Relaxed structures: HgGa2Te4

In HgGa2Te4, every Ga atom was replaced by Al or In. Each began in the structure of HgGa2Te4, and the atoms and the lattice relaxed within its symmetry.

HgGa2Te4 (I-4), relaxed in PBEsol (Quantum ESPRESSO):
{"group": "I-4", "cell": {"a": 6.089, "c": 11.797}, "sites": [["Ga", "2b", 0, 0, 0.5], ["Ga", "2c", 0, 0.5, 0.25], ["Hg", "2a", 0, 0, 0], ["Te", "8g", 0.2177, 0.255, 0.641]]}

HgIn2Te4 (I-4), relaxed in PBEsol (Quantum ESPRESSO):
{"group": "I-4", "cell": {"a": 6.225, "c": 12.383}, "sites": [["Hg", "2a", 0, 0, 0], ["In", "2b", 0, 0, 0.5], ["In", "2c", 0, 0.5, 0.25], ["Te", "8g", 0.217, 0.2791, 0.6406]]}

HgAl2Te4 (I-4), held on the lattice of HgGa2Te4, relaxed in PBEsol (Quantum ESPRESSO):
{"group": "I-4", "cell": {"a": 6.087, "c": 11.805}, "sites": [["Al", "2b", 0, 0, 0.5], ["Al", "2c", 0, 0.5, 0.25], ["Hg", "2a", 0, 0, 0], ["Te", "8g", 0.2187, 0.2532, 0.6408]]}
